Relaxed structures: Cu2ZnGeTe4

The amount of Pd in Cu2ZnGeTe4 was varied, by putting it in place of one Cu atom in cells of 32 and 16 atoms. In each cell the atoms and the lattice relaxed.

Cu2ZnGeTe4 (I-42m), relaxed in SG4 (VASP):
{"group": "I-42m", "cell": {"a": 5.985, "c": 11.835}, "sites": [["Cu", "4d", 0, 0.5, 0.25], ["Ge", "2b", 0, 0, 0.5], ["Te", "8i", 0.2495, 0.2495, 0.6337], ["Zn", "2a", 0, 0, 0]]}

Pd substituting for Cu in Cu2ZnGeTe4 (I-42m), 12.5% Pd, relaxed in r2SCAN (our DFT code):
{"group": "I-4", "cell": {"a": 8.507, "c": 24.176}, "sites": [["Cu", "2b", 0, 0, 0.5], ["Cu", "2c", 0, 0.5, 0.25], ["Cu", "2d", 0, 0.5, 0.75], ["Cu", "4e", 0, 0, 0.248], ["Cu", "4f", 0, 0.5, 0.5], ["Ge", "8g", 0.2468, 0.7493, 0.3743], ["Pd", "2a", 0, 0, 0], ["Te", "8g", 0.0003, 0.2477, 0.3073], ["Te", "8g", 0.001, 0.746, 0.0604], ["Te", "8g", 0.0019, 0.7488, 0.8095], ["Te", "8g", 0.0027, 0.2494, 0.5589], ["Zn", "8g", 0.2472, 0.7512, 0.6257]]}

Pd substituting for Cu in Cu2ZnGeTe4 (I-42m), 12.5% Pd, relaxed in PBEsol (our DFT code):
{"group": "I-4", "cell": {"a": 8.454, "c": 23.952}, "sites": [["Cu", "2b", 0, 0, 0.5], ["Cu", "2c", 0, 0.5, 0.25], ["Cu", "2d", 0, 0.5, 0.75], ["Cu", "4e", 0, 0, 0.2479], ["Cu", "4f", 0, 0.5, 0.5004], ["Ge", "8g", 0.247, 0.749, 0.3743], ["Pd", "2a", 0, 0, 0], ["Te", "8g", 0.0001, 0.2512, 0.8089], ["Te", "8g", 0.0013, 0.2492, 0.5582], ["Te", "8g", 0.0017, 0.2477, 0.3066], ["Te", "8g", 0.0035, 0.7456, 0.0597], ["Zn", "8g", 0.2463, 0.7517, 0.6258]]}

Pd substituting for Cu in Cu2ZnGeTe4 (I-42m), 12.5% Pd, relaxed in SG4 (VASP):
{"group": "I-4", "cell": {"a": 8.443, "c": 23.921}, "sites": [["Cu", "2b", 0, 0, 0.5], ["Cu", "2c", 0, 0.5, 0.25], ["Cu", "2d", 0, 0.5, 0.75], ["Cu", "4e", 0, 0, 0.2479], ["Cu", "4f", 0, 0.5, 0.5006], ["Ge", "8g", 0.2467, 0.7487, 0.3744], ["Pd", "2a", 0, 0, 0], ["Te", "8g", 0.0006, 0.7487, 0.809], ["Te", "8g", 0.0013, 0.2477, 0.3067], ["Te", "8g", 0.002, 0.2491, 0.5583], ["Te", "8g", 0.0034, 0.7457, 0.0597], ["Zn", "8g", 0.2461, 0.7515, 0.6258]]}

Pd substituting for Cu in Cu2ZnGeTe4 (I-42m), 25% Pd, relaxed in r2SCAN (our DFT code):
16
Lattice="-2.9974 3.0156 6.0869 2.9974 -3.0156 6.0869 5.985 6.0214 0" pbc="T T T"
Te 1.482 1.539 1.573
Te 4.48 4.51 1.626
Pd 2.995 -0.002 3.051
Cu 2.99 6.024 3.057
Te -1.47 1.481 4.489
Te 4.49 1.568 4.483
Te 7.485 4.448 4.483
Te 1.465 4.545 4.489
Ge 5.965 0.04 6.078
Zn 2.978 3.046 6.097
Ge 6.01 5.976 6.078
Zn 3.002 9.002 6.097
Te 1.51 1.471 7.66
Te 4.497 4.522 7.713
Cu 2.995 -0.002 9.127
Cu 2.99 6.024 9.116

Pd substituting for Cu in Cu2ZnGeTe4 (I-42m), 25% Pd, relaxed in PBEsol (our DFT code):
16
Lattice="-2.9832 3.0034 6.0361 2.9832 -3.0034 6.0361 5.9294 5.9699 0" pbc="T T T"
Te 1.454 1.521 1.578
Te 4.445 4.479 1.632
Cu -0.009 2.994 3.02
Cu 2.955 5.979 3.026
Te -1.472 1.482 4.44
Te 4.436 1.564 4.432
Te 7.441 4.387 4.432
Te 1.453 4.507 4.44
Ge 5.918 0.03 6.023
Zn 2.947 3.029 6.048
Ge 5.96 5.922 6.023
Zn 2.964 8.929 6.048
Te 1.511 1.464 7.614
Te 4.449 4.475 7.668
Cu 2.955 5.979 9.031
Pd -0.009 2.994 9.05

Pd substituting for Cu in Cu2ZnGeTe4 (I-42m), 25% Pd, relaxed in SG4 (VASP):
16
Lattice="-2.9777 3.0002 6.0293 2.9777 -3.0002 6.0293 5.9173 5.9623 0" pbc="T T T"
Te 1.452 1.521 1.576
Te 4.428 4.47 1.628
Cu -0.01 2.991 3.02
Cu 2.949 5.972 3.026
Te -1.462 1.473 4.438
Te 4.423 1.564 4.426
Te 7.431 4.379 4.426
Te 1.443 4.508 4.438
Ge 5.897 0.032 6.015
Zn 2.939 3.033 6.043
Ge 5.956 5.911 6.015
Zn 2.96 8.911 6.043
Te 1.507 1.46 7.605
Te 4.448 4.474 7.658
Pd -0.01 2.991 9.038
Cu 2.949 5.972 9.016

Pd substituting for Cu in Cu2ZnGeTe4 (I-42m), 25% Pd, relaxed in HSE06 (our DFT code):
16
Lattice="-2.9972 3.0136 6.087 2.9972 -3.0136 6.087 6.0213 6.0538 0" pbc="T T T"
Te 1.513 1.544 1.563
Te 4.485 4.507 1.601
Pd 3.004 0.007 3.044
Cu 0.007 3.02 3.047
Cu 3.017 6.047 3.055
Te -1.451 1.459 4.513
Te 4.528 1.545 4.49
Te 7.501 4.522 4.49
Te 1.465 4.581 4.513
Ge 5.973 0.051 6.086
Zn 3.01 3.054 6.089
Ge 6.057 6.016 6.086
Zn 3.025 9.04 6.089
Te 1.498 1.483 7.65
Te 4.547 4.574 7.688
Cu 3.017 6.047 9.127
